Orthorhombic FeCoAs2 from first principles

The starting structure is that of FeAs (Pnma), with 1/2 of the Fe replaced by Co in one ordered arrangement.

The geometry is from PBEsol (GPAW, 650 eV cutoff) under symmetry constraints. Values from the machine-learned potential MACE-MPA-0 follow a separate relaxation.

Computing times, on virtual CPUs of a shared server
Method | k-points | One run
PBEsol (GPAW) | 10×7×6 | 2.1 min on 6 CPUs
MACE-MPA-0 | n/a | under 1 s on 1 CPU
One run is the wall time to compute the 8-atom cell from scratch, at fixed geometry with those k-points, plus any analysis of its bands, orbitals and charges, which differs between methods.

The density of states is a broadened average over interpolated bands, and can be 20% or more from the value at the Fermi level itself. The orbitals' densities at the program's own Fermi level add up to more than the PBEsol density of states. Two such values in three are over 10% too low, and some by half. The properties listed below are for a state with no moment on Co or Fe.

The crystal is orthorhombic (Pmn21). Its primitive cell in fractional coordinates:
a, b, c = 3.408, 5.207, 5.814 Å; α, β, γ = 90°, 90°, 90°
Fe 0 0.7516 0.7987
Fe 0.5 0.2484 0.2987
Co 0.5 0.7482 0.2
Co 0 0.2518 0.7
As 0 0.948 0.4154
As 0.5 0.5513 0.5858
As 0.5 0.052 0.9154
As 0 0.4487 0.0858

Property | Method and value
Formation energy (eV/atom) | PBEsol gives −0.346, MACE-MPA-0 gives −0.264
Volume per atom (Å³) | PBEsol gives 12.90, MACE-MPA-0 gives 13.38
Bulk modulus (GPa) | MACE-MPA-0 gives 147
Density of states at E_F (states/eV per atom) | PBEsol gives 0.37
Highest phonon at Γ (cm⁻¹) | MACE-MPA-0 gives 287

It has no band gap in PBEsol, and the states at the Fermi level are mainly Fe d and Co d.

At 0 K, PBEsol in the program VASP finds no imaginary vibration at the zone centre.